Relaxed structures: Sc2MnGaC

In Sc2MnGaC, a fraction x of the Ga atoms was replaced by Al. Every composition used one cell of 15 atoms with 3 of these sites, and the atoms and the lattice relaxed.

Sc2MnGaC (C2/m), relaxed in r2SCAN (VASP):
{"group": "C2/m", "cell": {"a": 6.407, "b": 6.403, "c": 3.683, "beta": 90.03}, "sites": [["C", "2c", 0, 0, 0.5], ["Ga", "2b", 0, 0.5, 0], ["Mn", "2a", 0, 0, 0], ["Sc", "4f", 0.25, 0.25, 0.5]]}

Sc2MnGaC (started in C2/m), relaxed in PBEsol (VASP):
{"group": "Cmmm", "cell": {"a": 6.324, "b": 6.33, "c": 3.674}, "sites": [["C", "2d", 0, 0, 0.5], ["Ga", "2b", 0, 0.5, 0], ["Mn", "2a", 0, 0, 0], ["Sc", "4f", 0.25, 0.25, 0.5]]}

Sc6Mn3AlGa2C3 (C2/m), relaxed in PBEsol (VASP):
{"group": "C2/m", "cell": {"a": 9.711, "b": 6.335, "c": 7.326, "beta": 100.55}, "sites": [["Al", "2c", 0, 0, 0.5], ["C", "2a", 0, 0, 0], ["C", "4i", 0.1675, 0.5, 0.6663], ["Ga", "4i", 0.1595, 0.5, 0.178], ["Mn", "2d", 0, 0.5, 0.5], ["Mn", "4i", 0.1627, 0, 0.1738], ["Sc", "4f", 0.25, 0.25, 0.5], ["Sc", "8j", 0.0907, 0.25, 0.8403]]}

Sc6Mn3Al2GaC3 (C2/m), relaxed in PBEsol (VASP):
{"group": "C2/m", "cell": {"a": 9.729, "b": 6.338, "c": 7.342, "beta": 100.57}, "sites": [["Al", "4i", 0.1762, 0, 0.6524], ["C", "2d", 0, 0.5, 0.5], ["C", "4i", 0.1659, 0, 0.1681], ["Ga", "2b", 0, 0.5, 0], ["Mn", "2a", 0, 0, 0], ["Mn", "4i", 0.1711, 0.5, 0.6584], ["Sc", "4e", 0.25, 0.25, 0], ["Sc", "8j", 0.0728, 0.2493, 0.3246]]}

Sc2MnAlC (C2/m), relaxed in r2SCAN (VASP):
{"group": "C2/m", "cell": {"a": 6.432, "b": 6.429, "c": 3.697, "beta": 90.02}, "sites": [["Al", "2b", 0, 0.5, 0], ["C", "2c", 0, 0, 0.5], ["Mn", "2a", 0, 0, 0], ["Sc", "4f", 0.25, 0.25, 0.5]]}

Sc2MnAlC (started in C2/m), relaxed in PBEsol (VASP):
{"group": "Cmmm", "cell": {"a": 6.353, "b": 6.355, "c": 3.691}, "sites": [["Al", "2b", 0, 0.5, 0], ["C", "2d", 0, 0, 0.5], ["Mn", "2a", 0, 0, 0], ["Sc", "4f", 0.25, 0.25, 0.5]]}
